Relaxed structures: MgCdSn2O6

In MgCdSn2O6, every Sn atom was replaced by Ge, Hf or W. Each began in the structure of MgCdSn2O6, and the atoms and the lattice relaxed within its symmetry.

MgCdGe2O6 (Pmn21), held on the lattice of MgCdSn2O6, relaxed in PBEsol (VASP):
{"group": "Pmn2_1", "cell": {"a": 7.83, "b": 5.525, "c": 5.373}, "sites": [["Cd", "2a", 0, 0.2124, 0.4884], ["Ge", "4b", 0.2495, 0.753, 0.5011], ["Mg", "2a", 0, 0.6897, 0.033], ["O", "2a", 0, 0.304, 0.9023], ["O", "2a", 0, 0.7869, 0.6196], ["O", "4b", 0.1875, 0.4787, 0.2804], ["O", "4b", 0.1899, 0.9594, 0.1967]]}
